ScBiS3 (R3c)

The starting structure is a calculated one, made by putting other elements into a structure from the Materials Project or the Crystallography Open Database and relaxing it with the learned potential PET-OMat.

How was it computed?
We optimised the atoms and lattice with plane-wave HSE06 in our DFT code, keeping the symmetry. For comparison we relaxed it with r2SCAN (our DFT code) and the machine-learned potential PET-OMAD-S.

Computing times, on virtual CPUs of a shared AMD EPYC server
Method | k-points | One run
HSE06 (our DFT code) | 3×3×3 | 80 s on 1 CPU
r2SCAN (our DFT code) | 5×5×5 | 55 s on 1 CPU
GLLB-SC (GPAW) | 5×5×5 | not given
mTASK (VASP) | 5×5×5 | not given
r2SCANh (our DFT code) | 3×3×3 | 98 s on 1 CPU
PET-OMAD-S | n/a | under 1 s on 1 CPU
One run is the wall time to compute the 10-atom cell from scratch, at fixed geometry with those k-points, plus any analysis of its bands, orbitals and charges, which differs between methods. Semilocal runs correct the energies, forces and stresses of HSE06 (our DFT code) and r2SCANh (our DFT code) for a coarse k-mesh, and a single run's time leaves them out.

Spin-orbit coupling is left out of the properties listed below, though the crystal holds Bi. The formation energy's elemental references include the S8 molecule. The HSE06 k-mesh is coarse, which can put its gap about 0.05 eV off.

What does the calculation predict?
Property | Method and value
Band gap (eV) | HSE06 gives 2.45, r2SCAN gives 1.89
Formation energy (eV/atom) | HSE06 gives −1.232, r2SCAN gives −1.305, PET-OMAD-S gives −1.146
Volume per atom (Å³) | HSE06 gives 23.96, r2SCAN gives 24.00, PET-OMAD-S gives 23.36
Bulk modulus (GPa) | PET-OMAD-S gives 64
Harmonic-mean electron mass (m_e) | r2SCAN gives 0.751

In HSE06 the gap is nearly direct.

What is known of its stability?
At 0 K, HSE06 finds no imaginary vibration at the zone centre.

Where are the atoms?
The crystal is trigonal (R3c). Its primitive cell in POSCAR format:
ScBiS3
1.0
-1.971 3.4138 -5.9361
3.942 0 -5.9361
-1.971 -3.4138 -5.9361
S Sc Bi
6 2 2
Direct
0.0782 0.4419 0.6644
0.4419 0.6644 0.0782
0.6644 0.0782 0.4419
0.1644 0.9419 0.5782
0.5782 0.1644 0.9419
0.9419 0.5782 0.1644
0.8008 0.8008 0.8008
0.3008 0.3008 0.3008
0.9986 0.9986 0.9986
0.4986 0.4986 0.4986